Relaxed structures: ZrCrNi4

One point defect at a time was put into ZrCrNi4: Ni-on-Cr antisite; Ni-on-Zr antisite. The perfect cell has 24 atoms. Its lattice was held, and the atoms relaxed.

ZrCrNi4 (F-43m), spin-polarized, not the ground state, relaxed in PBEsol:
{"group": "F-43m", "cell": {"a": 6.702}, "sites": [["Cr", "4c", 0.25, 0.25, 0.25], ["Ni", "16e", 0.1241, 0.1241, 0.6241], ["Zr", "4a", 0, 0, 0]]}

ZrCrNi4 (F-43m), spin-polarized, not the ground state, relaxed in r2SCAN:
{"group": "F-43m", "cell": {"a": 6.756}, "sites": [["Cr", "4c", 0.25, 0.25, 0.25], ["Ni", "16e", 0.1241, 0.1241, 0.6241], ["Zr", "4a", 0, 0, 0]]}

A neutral Ni-on-Cr antisite in ZrCrNi4 (F-43m), 24-atom cell, spin-polarized, not the ground state, relaxed in PBEsol:
{"group": "P-43m", "cell": {"a": 6.702}, "sites": [["Cr", "3d", 0, 0, 0.5], ["Ni", "1b", 0.5, 0.5, 0.5], ["Ni", "4e", 0.1252, 0.1252, 0.8748], ["Ni", "12i", 0.1252, 0.3733, 0.6267], ["Zr", "4e", 0.2568, 0.2568, 0.2568]]}

A neutral Ni-on-Cr antisite in ZrCrNi4 (F-43m), 24-atom cell, spin-polarized, not the ground state, relaxed in r2SCAN:
{"group": "P-43m", "cell": {"a": 6.756}, "sites": [["Cr", "3d", 0, 0, 0.5], ["Ni", "1b", 0.5, 0.5, 0.5], ["Ni", "4e", 0.1252, 0.1252, 0.8748], ["Ni", "12i", 0.1263, 0.3738, 0.6262], ["Zr", "4e", 0.2567, 0.2567, 0.2567]]}

A neutral Ni-on-Zr antisite in ZrCrNi4 (F-43m), 24-atom cell, spin-polarized, not the ground state, relaxed in PBEsol:
{"group": "P-43m", "cell": {"a": 6.702}, "sites": [["Cr", "4e", 0.2324, 0.2324, 0.2324], ["Ni", "1a", 0, 0, 0], ["Ni", "4e", 0.3759, 0.3759, 0.6241], ["Ni", "12i", 0.1238, 0.1238, 0.6268], ["Zr", "3c", 0, 0.5, 0.5]]}

A neutral Ni-on-Zr antisite in ZrCrNi4 (F-43m), 24-atom cell, spin-polarized, not the ground state, relaxed in r2SCAN:
{"group": "P-43m", "cell": {"a": 6.756}, "sites": [["Cr", "4e", 0.2371, 0.2371, 0.2371], ["Ni", "1a", 0, 0, 0], ["Ni", "4e", 0.3759, 0.3759, 0.6241], ["Ni", "12i", 0.1234, 0.1234, 0.6275], ["Zr", "3c", 0, 0.5, 0.5]]}
